Relaxed structures: CuGaSe2

In strained CuGaSe2, one Cu atom in 8 was replaced by Mg, Mn or Pb. All runs used one cell of 32 atoms, in which the atoms and the lattice normal to the strained plane relaxed.

CuGaSe2 (I-42d), under -1.6% of biaxial strain in the (001) plane, relaxed in PBEsol (GPAW):
{"group": "I-42d", "cell": {"a": 5.486, "c": 11.363}, "sites": [["Cu", "4a", 0, 0, 0], ["Ga", "4b", 0, 0, 0.5], ["Se", "8d", 0.2403, 0.25, 0.125]]}

Mg substituting for Cu in CuGaSe2 (I-42d), under -1.6% of biaxial strain in the (001) plane, 1 in 8, relaxed in PBEsol (GPAW):
{"group": "I-4", "cell": {"a": 7.758, "c": 23.22}, "sites": [["Cu", "2a", 0, 0, 0], ["Cu", "2b", 0, 0, 0.5], ["Cu", "2d", 0, 0.5, 0.75], ["Cu", "8g", 0.2456, 0.7504, 0.8761], ["Ga", "4e", 0, 0, 0.2475], ["Ga", "4f", 0, 0.5, 0.0008], ["Ga", "8g", 0.2422, 0.2517, 0.878], ["Mg", "2c", 0, 0.5, 0.25], ["Se", "8g", 0.0031, 0.7587, 0.3168], ["Se", "8g", 0.0061, 0.7413, 0.8129], ["Se", "8g", 0.0072, 0.2438, 0.0619], ["Se", "8g", 0.0083, 0.2459, 0.5611]]}

Mn substituting for Cu in CuGaSe2 (I-42d), under -1.6% of biaxial strain in the (001) plane, 1 in 8, spin-polarized, relaxed in PBEsol (GPAW):
{"group": "I-4", "cell": {"a": 7.758, "c": 22.946}, "sites": [["Cu", "2a", 0, 0, 0], ["Cu", "2b", 0, 0, 0.5], ["Cu", "2d", 0, 0.5, 0.75], ["Cu", "8g", 0.2447, 0.7509, 0.8755], ["Ga", "4e", 0, 0, 0.2502], ["Ga", "4f", 0, 0.5, 0.0002], ["Ga", "8g", 0.2475, 0.2503, 0.8764], ["Mn", "2c", 0, 0.5, 0.25], ["Se", "8g", 0.003, 0.7445, 0.8123], ["Se", "8g", 0.0055, 0.2444, 0.0621], ["Se", "8g", 0.0059, 0.7465, 0.3148], ["Se", "8g", 0.0066, 0.2453, 0.5621]]}

Pb substituting for Cu in CuGaSe2 (I-42d), under -1.6% of biaxial strain in the (001) plane, 1 in 8, relaxed in PBEsol (GPAW):
32
Lattice="5.4858 5.4858 0.0785 5.4858 -5.4858 0.1552 5.2263 0.0852 -11.6068" pbc="T T T"
Cu 10.683 0.117 -11.438
Se 8.832 1.266 -10.442
Se 6.364 -1.198 -10.34
Se 9.333 -3.925 -10.003
Se 11.986 -1.199 -9.926
Pb 10.956 2.07 -8.77
Ga 7.782 -0.038 -8.59
Cu 10.716 -2.67 -8.53
Ga 13.65 -0.048 -8.452
Se 6.589 1.591 -7.167
Se 9.523 -1.156 -7.128
Se 9.58 4.019 -7.147
Se 12.727 1.237 -6.568
Ga 5.36 0.074 -5.712
Cu 8.149 2.716 -5.746
Cu 8.407 -2.469 -5.513
Ga 10.993 -0.094 -5.458
Se 6.806 -1.262 -4.251
Se 9.466 1.405 -4.247
Se 4.014 1.463 -4.211
Se 6.952 4.06 -4.146
Ga 5.357 -2.685 -2.893
Cu 2.694 0.043 -2.818
Cu 8.157 0.052 -2.8
Ga 5.5 2.713 -2.746
Se 6.692 -4.07 -1.406
Se 4.103 -1.241 -1.38
Se 9.517 -1.249 -1.345
Se 6.847 1.318 -1.264
Ga 2.724 -2.676 0.028
Ga 8.002 -2.578 0.012
Cu 10.773 0.142 0.111
